Relaxed structures: MgSeO4

In MgSeO4, one Mg atom in 8 was replaced by Zn, Ba or Au. All runs used one cell of 48 atoms, in which the atoms and the lattice relaxed.

MgSeO4 (Pnma), relaxed in HSE06:
{"group": "Pnma", "cell": {"a": 9.026, "b": 6.777, "c": 4.948}, "sites": [["Mg", "4a", 0, 0, 0], ["O", "4c", 0.1208, 0.25, 0.7868], ["O", "4c", 0.1368, 0.75, 0.9477], ["O", "8d", 0.1244, 0.0508, 0.3245], ["Se", "4c", 0.1803, 0.25, 0.4731]]}

MgSeO4 (Pnma), relaxed in PBEsol:
{"group": "Pnma", "cell": {"a": 9.05, "b": 6.747, "c": 4.923}, "sites": [["Mg", "4a", 0, 0, 0], ["O", "4c", 0.1216, 0.25, 0.7964], ["O", "4c", 0.1345, 0.75, 0.9456], ["O", "8d", 0.1252, 0.0457, 0.3288], ["Se", "4c", 0.1808, 0.25, 0.4761]]}

MgSeO4 (Pnma), relaxed in r2SCAN:
{"group": "Pnma", "cell": {"a": 9.035, "b": 6.712, "c": 4.917}, "sites": [["Mg", "4a", 0, 0, 0], ["O", "4c", 0.1219, 0.25, 0.7942], ["O", "4c", 0.1356, 0.75, 0.9444], ["O", "8d", 0.1247, 0.0467, 0.3281], ["Se", "4c", 0.1808, 0.25, 0.4756]]}

MgSeO4 (Pnma), relaxed in r2SCAN+D3(BJ)-ATM:
{"group": "Pnma", "cell": {"a": 9.021, "b": 6.669, "c": 4.892}, "sites": [["Mg", "4a", 0, 0, 0], ["O", "4c", 0.1227, 0.25, 0.7971], ["O", "4c", 0.1353, 0.75, 0.9423], ["O", "8d", 0.1246, 0.0452, 0.3298], ["Se", "4c", 0.1811, 0.25, 0.4767]]}

Zn substituting for Mg in MgSeO4 (Pnma), 1 in 8, relaxed in HSE06:
{"group": "P-1", "cell": {"a": 8.373, "b": 8.428, "c": 9.029, "alpha": 90.01, "beta": 90.14, "gamma": 107.79}, "sites": [["Mg", "1a", 0, 0, 0], ["Mg", "1e", 0.5, 0.5, 0], ["Mg", "1g", 0, 0.5, 0.5], ["Mg", "2i", 0.2504, 0.7499, 0.9999], ["Mg", "2i", 0.252, 0.2507, 0.4982], ["O", "2i", 0.0167, 0.2682, 0.6201], ["O", "2i", 0.0191, 0.7674, 0.8798], ["O", "2i", 0.1128, 0.5628, 0.1247], ["O", "2i", 0.1145, 0.0613, 0.3762], ["O", "2i", 0.1505, 0.4005, 0.3629], ["O", "2i", 0.1521, 0.9009, 0.1374], ["O", "2i", 0.1875, 0.1357, 0.8767], ["O", "2i", 0.1893, 0.6363, 0.6233], ["O", "2i", 0.3123, 0.3644, 0.1239], ["O", "2i", 0.3152, 0.8618, 0.3752], ["O", "2i", 0.3465, 0.0991, 0.6368], ["O", "2i", 0.3484, 0.5979, 0.8637], ["O", "2i", 0.3864, 0.4355, 0.6259], ["O", "2i", 0.3868, 0.9371, 0.8748], ["O", "2i", 0.4781, 0.2358, 0.3772], ["O", "2i", 0.4813, 0.7331, 0.1202], ["Se", "2i", 0.138, 0.3893, 0.1799], ["Se", "2i", 0.1398, 0.8883, 0.3203], ["Se", "2i", 0.3614, 0.1106, 0.8199], ["Se", "2i", 0.3625, 0.6097, 0.6809], ["Zn", "1f", 0.5, 0, 0.5]]}

Zn substituting for Mg in MgSeO4 (Pnma), 1 in 8, relaxed in PBEsol:
{"group": "P-1", "cell": {"a": 8.329, "b": 8.373, "c": 9.048, "alpha": 90.05, "beta": 90.13, "gamma": 107.75}, "sites": [["Mg", "1a", 0, 0, 0], ["Mg", "1e", 0.5, 0.5, 0], ["Mg", "1g", 0, 0.5, 0.5], ["Mg", "2i", 0.2503, 0.7499, 0], ["Mg", "2i", 0.2514, 0.2506, 0.4988], ["O", "2i", 0.0213, 0.2729, 0.6209], ["O", "2i", 0.0237, 0.7727, 0.879], ["O", "2i", 0.108, 0.563, 0.1254], ["O", "2i", 0.1094, 0.062, 0.3756], ["O", "2i", 0.1519, 0.4018, 0.3652], ["O", "2i", 0.1536, 0.9022, 0.1354], ["O", "2i", 0.1871, 0.1403, 0.8749], ["O", "2i", 0.1882, 0.6412, 0.6246], ["O", "2i", 0.3127, 0.3591, 0.1247], ["O", "2i", 0.3163, 0.8576, 0.3753], ["O", "2i", 0.3459, 0.0969, 0.6338], ["O", "2i", 0.347, 0.5968, 0.8661], ["O", "2i", 0.3913, 0.4358, 0.6263], ["O", "2i", 0.3921, 0.9366, 0.8743], ["O", "2i", 0.4741, 0.2294, 0.3763], ["O", "2i", 0.4765, 0.728, 0.1214], ["Se", "2i", 0.1367, 0.3875, 0.1804], ["Se", "2i", 0.1387, 0.8871, 0.3201], ["Se", "2i", 0.3633, 0.1119, 0.819], ["Se", "2i", 0.3638, 0.6119, 0.6814], ["Zn", "1f", 0.5, 0, 0.5]]}

Zn substituting for Mg in MgSeO4 (Pnma), 1 in 8, relaxed in r2SCAN:
{"group": "P-1", "cell": {"a": 8.301, "b": 8.345, "c": 9.035, "alpha": 90.04, "beta": 90.12, "gamma": 107.56}, "sites": [["Mg", "1a", 0, 0, 0], ["Mg", "1e", 0.5, 0.5, 0], ["Mg", "1g", 0, 0.5, 0.5], ["Mg", "2i", 0.2503, 0.7499, 0.9998], ["Mg", "2i", 0.2512, 0.2505, 0.4987], ["O", "2i", 0.0205, 0.272, 0.6214], ["O", "2i", 0.0227, 0.7716, 0.8785], ["O", "2i", 0.1088, 0.5628, 0.1249], ["O", "2i", 0.1102, 0.0616, 0.3759], ["O", "2i", 0.1524, 0.4023, 0.3642], ["O", "2i", 0.154, 0.9027, 0.1362], ["O", "2i", 0.1873, 0.1397, 0.8758], ["O", "2i", 0.1888, 0.6406, 0.6238], ["O", "2i", 0.3124, 0.3601, 0.1241], ["O", "2i", 0.3155, 0.8582, 0.3753], ["O", "2i", 0.3451, 0.0969, 0.6351], ["O", "2i", 0.3465, 0.5962, 0.8649], ["O", "2i", 0.3904, 0.4359, 0.6257], ["O", "2i", 0.3911, 0.937, 0.8746], ["O", "2i", 0.4748, 0.2309, 0.376], ["O", "2i", 0.4776, 0.729, 0.1217], ["Se", "2i", 0.1368, 0.3878, 0.1804], ["Se", "2i", 0.1386, 0.8871, 0.3198], ["Se", "2i", 0.3629, 0.1119, 0.8192], ["Se", "2i", 0.3637, 0.6116, 0.6813], ["Zn", "1f", 0.5, 0, 0.5]]}

Zn substituting for Mg in MgSeO4 (Pnma), 1 in 8, relaxed in r2SCAN+D3(BJ)-ATM:
{"group": "P-1", "cell": {"a": 8.255, "b": 8.295, "c": 9.022, "alpha": 90.04, "beta": 90.11, "gamma": 107.5}, "sites": [["Mg", "1a", 0, 0, 0], ["Mg", "1e", 0.5, 0.5, 0], ["Mg", "1g", 0, 0.5, 0.5], ["Mg", "2i", 0.2502, 0.7499, 0.9998], ["Mg", "2i", 0.2511, 0.2505, 0.4988], ["O", "2i", 0.022, 0.2734, 0.6223], ["O", "2i", 0.024, 0.773, 0.8777], ["O", "2i", 0.1073, 0.5628, 0.1248], ["O", "2i", 0.1087, 0.0616, 0.3759], ["O", "2i", 0.1534, 0.4034, 0.3645], ["O", "2i", 0.1549, 0.9038, 0.1358], ["O", "2i", 0.1873, 0.1413, 0.8758], ["O", "2i", 0.1889, 0.6422, 0.6238], ["O", "2i", 0.3124, 0.3586, 0.1241], ["O", "2i", 0.3153, 0.8565, 0.3752], ["O", "2i", 0.344, 0.0958, 0.6349], ["O", "2i", 0.3454, 0.5951, 0.8651], ["O", "2i", 0.392, 0.436, 0.6256], ["O", "2i", 0.3926, 0.937, 0.8746], ["O", "2i", 0.4734, 0.2294, 0.3751], ["O", "2i", 0.4763, 0.7275, 0.1224], ["Se", "2i", 0.1364, 0.3873, 0.1807], ["Se", "2i", 0.138, 0.8866, 0.3194], ["Se", "2i", 0.3633, 0.1125, 0.8189], ["Se", "2i", 0.3641, 0.6121, 0.6816], ["Zn", "1f", 0.5, 0, 0.5]]}

Au substituting for Mg in MgSeO4 (Pnma), 1 in 8, spin-polarized, relaxed in HSE06:
{"group": "P-1", "cell": {"a": 8.371, "b": 8.663, "c": 9.052, "alpha": 89.64, "beta": 89.79, "gamma": 71.92}, "sites": [["Au", "1f", 0.5, 0, 0.5], ["Mg", "1a", 0, 0, 0], ["Mg", "1e", 0.5, 0.5, 0], ["Mg", "1g", 0, 0.5, 0.5], ["Mg", "2i", 0.2488, 0.2526, 0.9966], ["Mg", "2i", 0.2499, 0.7481, 0.4944], ["O", "2i", 0.0215, 0.7368, 0.6198], ["O", "2i", 0.0226, 0.241, 0.8801], ["O", "2i", 0.1114, 0.4347, 0.1275], ["O", "2i", 0.1189, 0.942, 0.3759], ["O", "2i", 0.1445, 0.601, 0.3616], ["O", "2i", 0.1469, 0.1018, 0.135], ["O", "2i", 0.1885, 0.8694, 0.8815], ["O", "2i", 0.1991, 0.372, 0.6186], ["O", "2i", 0.3086, 0.6283, 0.1199], ["O", "2i", 0.3089, 0.1491, 0.3666], ["O", "2i", 0.343, 0.898, 0.6395], ["O", "2i", 0.3458, 0.408, 0.8661], ["O", "2i", 0.3808, 0.5792, 0.6339], ["O", "2i", 0.3861, 0.0638, 0.8721], ["O", "2i", 0.4639, 0.7369, 0.3662], ["O", "2i", 0.4803, 0.2594, 0.116], ["Se", "2i", 0.1348, 0.6054, 0.1788], ["Se", "2i", 0.1355, 0.113, 0.3173], ["Se", "2i", 0.3626, 0.8926, 0.8231], ["Se", "2i", 0.3665, 0.4041, 0.6835]]}

Au substituting for Mg in MgSeO4 (Pnma), 1 in 8, spin-polarized, relaxed in PBEsol:
{"group": "P-1", "cell": {"a": 8.335, "b": 8.578, "c": 9.081, "alpha": 89.54, "beta": 89.73, "gamma": 72.02}, "sites": [["Au", "1f", 0.5, 0, 0.5], ["Mg", "1a", 0, 0, 0], ["Mg", "1e", 0.5, 0.5, 0], ["Mg", "1g", 0, 0.5, 0.5], ["Mg", "2i", 0.2487, 0.253, 0.9963], ["Mg", "2i", 0.2497, 0.7485, 0.494], ["O", "2i", 0.0242, 0.7296, 0.6205], ["O", "2i", 0.0263, 0.2336, 0.8793], ["O", "2i", 0.1068, 0.4353, 0.1277], ["O", "2i", 0.114, 0.9432, 0.376], ["O", "2i", 0.1453, 0.6013, 0.3635], ["O", "2i", 0.1493, 0.1013, 0.1327], ["O", "2i", 0.1871, 0.8639, 0.8789], ["O", "2i", 0.199, 0.3668, 0.6193], ["O", "2i", 0.3092, 0.6345, 0.1202], ["O", "2i", 0.3119, 0.1543, 0.366], ["O", "2i", 0.3414, 0.9003, 0.6362], ["O", "2i", 0.3433, 0.4102, 0.8683], ["O", "2i", 0.3861, 0.5797, 0.6331], ["O", "2i", 0.3911, 0.0634, 0.8724], ["O", "2i", 0.4593, 0.7436, 0.3623], ["O", "2i", 0.4767, 0.2661, 0.1163], ["Se", "2i", 0.1337, 0.6083, 0.1789], ["Se", "2i", 0.1355, 0.116, 0.3169], ["Se", "2i", 0.364, 0.8903, 0.8226], ["Se", "2i", 0.3681, 0.4021, 0.684]]}

Au substituting for Mg in MgSeO4 (Pnma), 1 in 8, spin-polarized, relaxed in r2SCAN:
{"group": "P-1", "cell": {"a": 8.313, "b": 8.552, "c": 9.069, "alpha": 89.6, "beta": 89.74, "gamma": 72.11}, "sites": [["Au", "1f", 0.5, 0, 0.5], ["Mg", "1a", 0, 0, 0], ["Mg", "1e", 0.5, 0.5, 0], ["Mg", "1g", 0, 0.5, 0.5], ["Mg", "2i", 0.2489, 0.2527, 0.9961], ["Mg", "2i", 0.249, 0.7484, 0.4944], ["O", "2i", 0.0237, 0.7306, 0.6213], ["O", "2i", 0.0254, 0.2348, 0.8786], ["O", "2i", 0.1076, 0.4354, 0.1271], ["O", "2i", 0.1153, 0.9437, 0.3763], ["O", "2i", 0.1456, 0.6006, 0.3626], ["O", "2i", 0.1493, 0.1008, 0.1333], ["O", "2i", 0.1876, 0.8643, 0.8805], ["O", "2i", 0.1998, 0.3665, 0.6185], ["O", "2i", 0.3088, 0.633, 0.1199], ["O", "2i", 0.3105, 0.1548, 0.3645], ["O", "2i", 0.34, 0.899, 0.6382], ["O", "2i", 0.3433, 0.41, 0.8669], ["O", "2i", 0.3851, 0.5786, 0.6322], ["O", "2i", 0.3901, 0.0628, 0.872], ["O", "2i", 0.4595, 0.7423, 0.3626], ["O", "2i", 0.4779, 0.2654, 0.1165], ["Se", "2i", 0.1338, 0.6079, 0.179], ["Se", "2i", 0.1353, 0.1161, 0.3162], ["Se", "2i", 0.3633, 0.8898, 0.8228], ["Se", "2i", 0.3681, 0.4017, 0.6837]]}

Au substituting for Mg in MgSeO4 (Pnma), 1 in 8, spin-polarized, relaxed in r2SCAN+D3(BJ)-ATM:
{"group": "P-1", "cell": {"a": 8.269, "b": 8.495, "c": 9.058, "alpha": 89.57, "beta": 89.73, "gamma": 72.15}, "sites": [["Au", "1f", 0.5, 0, 0.5], ["Mg", "1a", 0, 0, 0], ["Mg", "1e", 0.5, 0.5, 0], ["Mg", "1g", 0, 0.5, 0.5], ["Mg", "2i", 0.2484, 0.7486, 0.4945], ["Mg", "2i", 0.249, 0.2528, 0.996], ["O", "2i", 0.0251, 0.7285, 0.6222], ["O", "2i", 0.0269, 0.2328, 0.8777], ["O", "2i", 0.106, 0.4355, 0.1269], ["O", "2i", 0.1134, 0.9442, 0.3764], ["O", "2i", 0.1461, 0.5999, 0.3627], ["O", "2i", 0.1502, 0.0999, 0.1329], ["O", "2i", 0.1875, 0.8626, 0.8804], ["O", "2i", 0.2005, 0.3646, 0.6182], ["O", "2i", 0.3086, 0.6346, 0.1196], ["O", "2i", 0.3104, 0.1566, 0.364], ["O", "2i", 0.3386, 0.9001, 0.638], ["O", "2i", 0.3421, 0.4113, 0.867], ["O", "2i", 0.3872, 0.5781, 0.6312], ["O", "2i", 0.3916, 0.0626, 0.8721], ["O", "2i", 0.4573, 0.7444, 0.3607], ["O", "2i", 0.4768, 0.2673, 0.1171], ["Se", "2i", 0.1333, 0.6086, 0.1792], ["Se", "2i", 0.1348, 0.1169, 0.3157], ["Se", "2i", 0.3637, 0.8891, 0.8225], ["Se", "2i", 0.369, 0.4008, 0.6839]]}
